Computed properties of SnSi7GeC7 (R3m)

This crystal was derived from SnSi7Ge8 (F-43m; itself made from SiGe by substitution) by replacing 87.5% of the Ge by C in an ordered pattern.

How was it computed?
The DFT code relaxed the cell in LDA, with the DFT code's soft PAW datasets, plane waves to 420 eV, Gaussian smearing of 0.1 eV. A copy was also relaxed with the machine-learned potential MACE-MPA-0.

Computing times, on virtual CPUs of a shared Intel Xeon (Granite Rapids) server
Method | k-points | One run
LDA | 5×5×5 | 2.2 min on 1 CPU
MACE-MPA-0 | n/a | under 1 s on 1 CPU
One run is the wall time to compute the 16-atom cell from scratch, at fixed geometry with those k-points, plus any analysis of its bands, orbitals and charges, which differs between methods.

The formation energy's elemental references include diamond-cubic C. The hardness isn't simulated, but is estimated as 0.151 times the shear modulus, by Teter's empirical rule. In tests on known covalent crystals, that was typically within 20% of the measured hardness, and at times 50% off. It leaves out the hardening of real samples by alloying, dopants and other defects.

Where are the atoms?
The crystal is trigonal (R3m). Its primitive cell in POSCAR format:
SnSi7GeC7
1.0
-4.5885 0 4.5885
-0.054 4.5345 4.5345
-4.5885 4.5885 0
Si C Ge Sn
7 7 1 1
Direct
0.7481 0.2511 0.7481
0.7874 0.741 0.2358
0.7481 0.2511 0.2528
0.7508 0.7475 0.7508
0.2358 0.741 0.7874
0.2528 0.2511 0.7481
0.2358 0.7409 0.2358
0.8439 0.3823 0.3869
0.8759 0.8734 0.8759
0.8754 0.3737 0.8754
0.8759 0.8734 0.3749
0.3869 0.3823 0.8439
0.3869 0.3823 0.3869
0.3749 0.8734 0.8759
0.3847 0.846 0.3847
0.2368 0.2897 0.2368

What does the calculation predict?
Property | LDA | MACE-MPA-0
Formation energy (eV/atom) | 0.209 | 0.179
Volume per atom (Å³) | 11.86 | 12.33
Bulk modulus (GPa) | 181 | 156
Vickers hardness estimate (GPa) | 18.6 | 12.5

It has no band gap in LDA.

What is known of its stability?
At 0 K, LDA finds no imaginary vibration at the zone centre. In LDA it is unstable against its elements.